Relaxed structures: TiNb6Ga

In TiNb6Ga, one Ti atom in 4 was replaced by Mn, Mo or Hf. All runs used one cell of 32 atoms, in which the atoms and the lattice relaxed.

TiNb6Ga (Amm2), relaxed in r2SCAN+rVV10:
{"group": "Amm2", "cell": {"a": 3.375, "b": 9.044, "c": 9.119}, "sites": [["Ga", "2b", 0.5, 0, 0.2492], ["Nb", "2a", 0, 0, 0.5015], ["Nb", "2b", 0.5, 0, 0.755], ["Nb", "4d", 0, 0.2466, 0.7507], ["Nb", "4e", 0.5, 0.2489, 0.502], ["Ti", "2a", 0, 0, 0.001]]}

TiNb6Ga (Amm2), relaxed in HSE06:
{"group": "Amm2", "cell": {"a": 3.362, "b": 9.016, "c": 9.197}, "sites": [["Ga", "2b", 0.5, 0, 0.2498], ["Nb", "2a", 0, 0, 0.5017], ["Nb", "2b", 0.5, 0, 0.756], ["Nb", "4d", 0, 0.2434, 0.7507], ["Nb", "4e", 0.5, 0.2477, 0.5018], ["Ti", "2a", 0, 0, 0.9996]]}

TiNb6Ga (Amm2), relaxed in HISS:
{"group": "Amm2", "cell": {"a": 3.372, "b": 8.999, "c": 9.199}, "sites": [["Ga", "2b", 0.5, 0, 0.2497], ["Nb", "2a", 0, 0, 0.5007], ["Nb", "2b", 0.5, 0, 0.7566], ["Nb", "4d", 0, 0.2444, 0.7506], ["Nb", "4e", 0.5, 0.2475, 0.502], ["Ti", "2a", 0, 0, 0]]}

Mn substituting for Ti in TiNb6Ga (Amm2), 1 in 4, relaxed in r2SCAN:
{"group": "Imm2", "cell": {"a": 9.105, "b": 13.474, "c": 9.05}, "sites": [["Ga", "4d", 0, 0.1166, 0.761], ["Ga", "4d", 0, 0.3731, 0.7512], ["Mn", "2a", 0, 0, 0.0161], ["Nb", "2a", 0, 0, 0.493], ["Nb", "2b", 0, 0.5, 0.5011], ["Nb", "4c", 0.2442, 0.5, 0.7513], ["Nb", "4c", 0.2452, 0.5, 0.2466], ["Nb", "4d", 0, 0.1202, 0.2384], ["Nb", "4d", 0, 0.248, 0.4974], ["Nb", "4d", 0, 0.3744, 0.2484], ["Nb", "8e", 0.2434, 0.1218, 0.9964], ["Nb", "8e", 0.2478, 0.2485, 0.748], ["Nb", "8e", 0.2499, 0.3747, 0.9951], ["Ti", "2b", 0, 0.5, 0.0005], ["Ti", "4d", 0, 0.25, 0.9972]]}

Mn substituting for Ti in TiNb6Ga (Amm2), 1 in 4, relaxed in PBEsol:
{"group": "Imm2", "cell": {"a": 9.033, "b": 13.32, "c": 8.982}, "sites": [["Ga", "4d", 0, 0.1178, 0.7599], ["Ga", "4d", 0, 0.3733, 0.7517], ["Mn", "2a", 0, 0, 0.017], ["Nb", "2a", 0, 0, 0.4923], ["Nb", "2b", 0, 0.5, 0.5001], ["Nb", "4c", 0.2452, 0.5, 0.2467], ["Nb", "4c", 0.2462, 0.5, 0.7499], ["Nb", "4d", 0, 0.1213, 0.2402], ["Nb", "4d", 0, 0.2488, 0.4966], ["Nb", "4d", 0, 0.3745, 0.2484], ["Nb", "8e", 0.243, 0.1222, 0.9957], ["Nb", "8e", 0.2493, 0.249, 0.7477], ["Nb", "8e", 0.2498, 0.3746, 0.9954], ["Ti", "2b", 0, 0.5, 0.0012], ["Ti", "4d", 0, 0.2501, 0.9994]]}

Mn substituting for Ti in TiNb6Ga (Amm2), 1 in 4, relaxed in r2SCAN+rVV10:
{"group": "Imm2", "cell": {"a": 9.079, "b": 13.438, "c": 9.025}, "sites": [["Ga", "4d", 0, 0.1167, 0.2389], ["Ga", "4d", 0, 0.3733, 0.2487], ["Mn", "2a", 0, 0, 0.9847], ["Nb", "2a", 0, 0, 0.5068], ["Nb", "2b", 0, 0.5, 0.4988], ["Nb", "4c", 0.2445, 0.5, 0.2489], ["Nb", "4c", 0.2455, 0.5, 0.7535], ["Nb", "4d", 0, 0.1204, 0.7615], ["Nb", "4d", 0, 0.2479, 0.5022], ["Nb", "4d", 0, 0.3745, 0.7516], ["Nb", "8e", 0.2433, 0.1218, 0.0037], ["Nb", "8e", 0.2476, 0.2487, 0.2521], ["Nb", "8e", 0.2498, 0.3747, 0.0048], ["Ti", "2b", 0, 0.5, 0.9997], ["Ti", "4d", 0, 0.25, 0.0029]]}

Mn substituting for Ti in TiNb6Ga (Amm2), 1 in 4, relaxed in HSE06:
{"group": "Imm2", "cell": {"a": 9.057, "b": 13.434, "c": 9.068}, "sites": [["Ga", "4d", 0, 0.1135, 0.2374], ["Ga", "4d", 0, 0.373, 0.2502], ["Mn", "2a", 0, 0, 0.9869], ["Nb", "2a", 0, 0, 0.509], ["Nb", "2b", 0, 0.5, 0.498], ["Nb", "4c", 0.241, 0.5, 0.7563], ["Nb", "4c", 0.2436, 0.5, 0.2458], ["Nb", "4d", 0, 0.1187, 0.7651], ["Nb", "4d", 0, 0.2464, 0.5007], ["Nb", "4d", 0, 0.3746, 0.7506], ["Nb", "8e", 0.2442, 0.1212, 0.002], ["Nb", "8e", 0.2473, 0.2474, 0.2506], ["Nb", "8e", 0.2498, 0.3746, 0.0059], ["Ti", "2b", 0, 0.5, 0.9985], ["Ti", "4d", 0, 0.2498, 0.0053]]}

Mn substituting for Ti in TiNb6Ga (Amm2), 1 in 4, relaxed in HISS:
{"group": "Imm2", "cell": {"a": 9.035, "b": 13.499, "c": 9.063}, "sites": [["Ga", "4d", 0, 0.113, 0.2366], ["Ga", "4d", 0, 0.376, 0.2497], ["Mn", "2a", 0, 0, 0.9945], ["Nb", "2a", 0, 0, 0.5097], ["Nb", "2b", 0, 0.5, 0.498], ["Nb", "4c", 0.2419, 0.5, 0.7604], ["Nb", "4c", 0.245, 0.5, 0.2433], ["Nb", "4d", 0, 0.1188, 0.768], ["Nb", "4d", 0, 0.2467, 0.4962], ["Nb", "4d", 0, 0.3753, 0.7479], ["Nb", "8e", 0.2434, 0.1206, 0.0021], ["Nb", "8e", 0.244, 0.2483, 0.2507], ["Nb", "8e", 0.2499, 0.3748, 0.0048], ["Ti", "2b", 0, 0.5, 0.9955], ["Ti", "4d", 0, 0.2513, 0.0083]]}

Mo substituting for Ti in TiNb6Ga (Amm2), 1 in 4, relaxed in r2SCAN:
{"group": "Imm2", "cell": {"a": 9.1, "b": 13.493, "c": 9.123}, "sites": [["Ga", "4d", 0, 0.1227, 0.2452], ["Ga", "4d", 0, 0.3741, 0.249], ["Mo", "2a", 0, 0, 0.9977], ["Nb", "2a", 0, 0, 0.5038], ["Nb", "2b", 0, 0.5, 0.4997], ["Nb", "4c", 0.2469, 0.5, 0.7544], ["Nb", "4c", 0.2493, 0.5, 0.2479], ["Nb", "4d", 0, 0.1241, 0.7556], ["Nb", "4d", 0, 0.2484, 0.5013], ["Nb", "4d", 0, 0.3746, 0.7533], ["Nb", "8e", 0.2477, 0.1228, 0.0031], ["Nb", "8e", 0.2485, 0.2501, 0.7521], ["Nb", "8e", 0.2499, 0.1253, 0.5026], ["Ti", "2b", 0, 0.5, 0.0006], ["Ti", "4d", 0, 0.2503, 0.0011]]}

Mo substituting for Ti in TiNb6Ga (Amm2), 1 in 4, relaxed in PBEsol:
{"group": "Imm2", "cell": {"a": 9.031, "b": 13.349, "c": 9.041}, "sites": [["Ga", "4d", 0, 0.1229, 0.246], ["Ga", "4d", 0, 0.374, 0.2487], ["Mo", "2a", 0, 0, 0.9966], ["Nb", "2a", 0, 0, 0.505], ["Nb", "2b", 0, 0.5, 0.5007], ["Nb", "4c", 0.2462, 0.5, 0.754], ["Nb", "4c", 0.25, 0, 0.749], ["Nb", "4d", 0, 0.1243, 0.7549], ["Nb", "4d", 0, 0.249, 0.5026], ["Nb", "4d", 0, 0.3747, 0.7532], ["Nb", "8e", 0.2475, 0.1233, 0.0031], ["Nb", "8e", 0.2476, 0.25, 0.752], ["Nb", "8e", 0.2497, 0.3747, 0.0026], ["Ti", "2b", 0, 0.5, 0.9995], ["Ti", "4d", 0, 0.2501, 0.9996]]}

Mo substituting for Ti in TiNb6Ga (Amm2), 1 in 4, relaxed in r2SCAN+rVV10:
{"group": "Imm2", "cell": {"a": 9.073, "b": 13.46, "c": 9.094}, "sites": [["Ga", "4d", 0, 0.1226, 0.2454], ["Ga", "4d", 0, 0.3741, 0.2488], ["Mo", "2a", 0, 0, 0.9978], ["Nb", "2a", 0, 0, 0.5038], ["Nb", "2b", 0, 0.5, 0.4995], ["Nb", "4c", 0.2469, 0.5, 0.7544], ["Nb", "4c", 0.249, 0.5, 0.248], ["Nb", "4d", 0, 0.1241, 0.7555], ["Nb", "4d", 0, 0.2485, 0.5011], ["Nb", "4d", 0, 0.3746, 0.7534], ["Nb", "8e", 0.2477, 0.1229, 0.003], ["Nb", "8e", 0.2487, 0.2502, 0.7521], ["Nb", "8e", 0.2498, 0.3747, 0.0028], ["Ti", "2b", 0, 0.5, 0.0007], ["Ti", "4d", 0, 0.2501, 0.0013]]}

Mo substituting for Ti in TiNb6Ga (Amm2), 1 in 4, relaxed in HSE06:
{"group": "Imm2", "cell": {"a": 9.061, "b": 13.43, "c": 9.133}, "sites": [["Ga", "4d", 0, 0.1222, 0.2444], ["Ga", "4d", 0, 0.3742, 0.25], ["Mo", "2a", 0, 0, 0.9983], ["Nb", "2a", 0, 0, 0.504], ["Nb", "2b", 0, 0.5, 0.4994], ["Nb", "4c", 0.2455, 0.5, 0.7562], ["Nb", "4c", 0.2495, 0, 0.7461], ["Nb", "4d", 0, 0.1239, 0.7566], ["Nb", "4d", 0, 0.2474, 0.5009], ["Nb", "4d", 0, 0.3746, 0.753], ["Nb", "8e", 0.2476, 0.2502, 0.7522], ["Nb", "8e", 0.248, 0.1222, 0.003], ["Nb", "8e", 0.2499, 0.1256, 0.5029], ["Ti", "2b", 0, 0.5, 0.9991], ["Ti", "4d", 0, 0.2505, 0.0007]]}

Mo substituting for Ti in TiNb6Ga (Amm2), 1 in 4, relaxed in HISS:
{"group": "Imm2", "cell": {"a": 9.074, "b": 13.456, "c": 9.102}, "sites": [["Ga", "4d", 0, 0.1209, 0.243], ["Ga", "4d", 0, 0.3742, 0.2504], ["Mo", "2a", 0, 0, 0.9981], ["Nb", "2a", 0, 0, 0.5046], ["Nb", "2b", 0, 0.5, 0.4984], ["Nb", "4c", 0.2463, 0.5, 0.7588], ["Nb", "4c", 0.2477, 0.5, 0.2442], ["Nb", "4d", 0, 0.123, 0.7581], ["Nb", "4d", 0, 0.2464, 0.4995], ["Nb", "4d", 0, 0.3753, 0.7521], ["Nb", "8e", 0.2479, 0.1214, 0.0026], ["Nb", "8e", 0.2492, 0.3741, 0.0034], ["Nb", "8e", 0.2494, 0.2495, 0.2522], ["Ti", "2b", 0, 0.5, 0.9993], ["Ti", "4d", 0, 0.2502, 0.0018]]}

Hf substituting for Ti in TiNb6Ga (Amm2), 1 in 4, relaxed in r2SCAN:
{"group": "Imm2", "cell": {"a": 9.114, "b": 13.532, "c": 9.186}, "sites": [["Ga", "4d", 0, 0.127, 0.257], ["Ga", "4d", 0, 0.3728, 0.2481], ["Hf", "2a", 0, 0, 0.0057], ["Nb", "2a", 0, 0, 0.5031], ["Nb", "2b", 0, 0.5, 0.499], ["Nb", "4c", 0.2452, 0.5, 0.7519], ["Nb", "4c", 0.2488, 0, 0.7479], ["Nb", "4d", 0, 0.1264, 0.7526], ["Nb", "4d", 0, 0.2502, 0.5032], ["Nb", "4d", 0, 0.3748, 0.7562], ["Nb", "8e", 0.2427, 0.3736, 0.4987], ["Nb", "8e", 0.2453, 0.2511, 0.7503], ["Nb", "8e", 0.2496, 0.1253, 0.5025], ["Ti", "2b", 0, 0.5, 0.0017], ["Ti", "4d", 0, 0.2476, 0.9996]]}

Hf substituting for Ti in TiNb6Ga (Amm2), 1 in 4, relaxed in PBEsol:
{"group": "Imm2", "cell": {"a": 9.047, "b": 13.399, "c": 9.091}, "sites": [["Ga", "4d", 0, 0.1272, 0.743], ["Ga", "4d", 0, 0.3733, 0.7519], ["Hf", "2a", 0, 0, 0.9948], ["Nb", "2a", 0, 0, 0.4962], ["Nb", "2b", 0, 0.5, 0.4995], ["Nb", "4c", 0.2454, 0.5, 0.248], ["Nb", "4c", 0.2481, 0, 0.2517], ["Nb", "4d", 0, 0.1264, 0.248], ["Nb", "4d", 0, 0.2504, 0.4959], ["Nb", "4d", 0, 0.375, 0.2445], ["Nb", "8e", 0.2437, 0.3736, 0.5009], ["Nb", "8e", 0.2452, 0.2509, 0.2494], ["Nb", "8e", 0.25, 0.3748, 0.9977], ["Ti", "2b", 0, 0.5, 0.9997], ["Ti", "4d", 0, 0.2481, 0.0014]]}

Hf substituting for Ti in TiNb6Ga (Amm2), 1 in 4, relaxed in r2SCAN+rVV10:
{"group": "Imm2", "cell": {"a": 9.086, "b": 13.504, "c": 9.153}, "sites": [["Ga", "4d", 0, 0.1272, 0.2566], ["Ga", "4d", 0, 0.3729, 0.248], ["Hf", "2a", 0, 0, 0.0059], ["Nb", "2a", 0, 0, 0.5026], ["Nb", "2b", 0, 0.5, 0.499], ["Nb", "4c", 0.2459, 0.5, 0.7519], ["Nb", "4c", 0.249, 0, 0.748], ["Nb", "4d", 0, 0.1264, 0.7525], ["Nb", "4d", 0, 0.2502, 0.5031], ["Nb", "4d", 0, 0.3749, 0.7562], ["Nb", "8e", 0.2431, 0.3736, 0.499], ["Nb", "8e", 0.2455, 0.251, 0.7504], ["Nb", "8e", 0.2497, 0.1253, 0.5024], ["Ti", "2b", 0, 0.5, 0.0019], ["Ti", "4d", 0, 0.2478, 0.9998]]}

Hf substituting for Ti in TiNb6Ga (Amm2), 1 in 4, relaxed in HSE06:
{"group": "Imm2", "cell": {"a": 9.068, "b": 13.437, "c": 9.24}, "sites": [["Ga", "4d", 0, 0.1277, 0.2575], ["Ga", "4d", 0, 0.3723, 0.2487], ["Hf", "2a", 0, 0, 0.0061], ["Nb", "2a", 0, 0, 0.5027], ["Nb", "2b", 0, 0.5, 0.498], ["Nb", "4c", 0.2425, 0.5, 0.7525], ["Nb", "4c", 0.2467, 0, 0.7473], ["Nb", "4d", 0, 0.1263, 0.7538], ["Nb", "4d", 0, 0.2502, 0.5037], ["Nb", "4d", 0, 0.3747, 0.7569], ["Nb", "8e", 0.2411, 0.3733, 0.4983], ["Nb", "8e", 0.2418, 0.2511, 0.7509], ["Nb", "8e", 0.2483, 0.1253, 0.5022], ["Ti", "2b", 0, 0.5, 0.0002], ["Ti", "4d", 0, 0.2479, 0.9979]]}

Hf substituting for Ti in TiNb6Ga (Amm2), 1 in 4, relaxed in HISS:
{"group": "Imm2", "cell": {"a": 9.055, "b": 13.483, "c": 9.232}, "sites": [["Ga", "4d", 0, 0.1289, 0.2564], ["Ga", "4d", 0, 0.3721, 0.2492], ["Hf", "2a", 0, 0, 0.007], ["Nb", "2a", 0, 0, 0.5002], ["Nb", "2b", 0, 0.5, 0.4975], ["Nb", "4c", 0.245, 0.5, 0.752], ["Nb", "4c", 0.248, 0, 0.7474], ["Nb", "4d", 0, 0.1263, 0.7542], ["Nb", "4d", 0, 0.2501, 0.5031], ["Nb", "4d", 0, 0.3748, 0.7574], ["Nb", "8e", 0.2415, 0.373, 0.4993], ["Nb", "8e", 0.2424, 0.2507, 0.7508], ["Nb", "8e", 0.2479, 0.1254, 0.5021], ["Ti", "2b", 0, 0.5, 0.0006], ["Ti", "4d", 0, 0.2487, 0.9976]]}
